Monoclinic Ru4VCN4 from first principles

This crystal was derived from Ta4VCN4 (Cm; itself made from TaN by substitution) by replacing Ta by Ru.

The geometry is from PBE (VASP, 520 eV cutoff) under symmetry constraints. Values from r2SCAN (VASP) follow a separate relaxation.

Computing times, on virtual CPUs of a shared server
Method | k-points | One run
PBE (VASP) | 10×5×10 | 4.7 min on 4 CPUs
r2SCAN (VASP) | 10×5×10 | 2.9 min on 16 CPUs
One run is the wall time to compute the 10-atom cell from scratch, at fixed geometry with those k-points, plus any analysis of its bands, orbitals and charges, which differs between methods.

An atom moved by 0.9 Å as the cell relaxed, so its bonds may not be those that it was built with. The cell's proportions changed by 51% as it relaxed. The density of states is a broadened average over interpolated bands, and can be 20% or more from the value at the Fermi level itself. The formation energy's elemental references include diamond-cubic C.

The crystal is monoclinic, Cm (No. 8), with a = 11.822 Å, b = 2.778 Å, c = 7.538 Å, β = 110.2°. Its sites are C 2a (0.7130, 0, 0.922); N 2a (0.5449, 0, 0.208), 2a (0.1299, 0, 0.588), 2a (0.3419, 0, 0.250), 2a (0.9250, 0, 0.853); V 2a (0.9180, 0, 0.114); Ru 2a (0.5129, 0, 0.454), 2a (0.0787, 0, 0.816), 2a (0.7049, 0, 0.175), 2a (0.2974, 0, 0.788).

Property | Method and value
Formation energy (eV/atom) | PBE gives 0.167
Volume per atom (Å³) | PBE gives 11.62, r2SCAN gives 11.45
Density of states at E_F (states/eV per atom) | PBE gives 0.54, r2SCAN gives 0.48

It has no band gap in PBE. Local-orbital WC in the program SIESTA disagrees on the formation energy, giving −0.064 eV/atom. The machine-learned potential SevenNet-l3i5 has no result, as it relaxes the crystal to another structure.

In PBE it is unstable against its elements.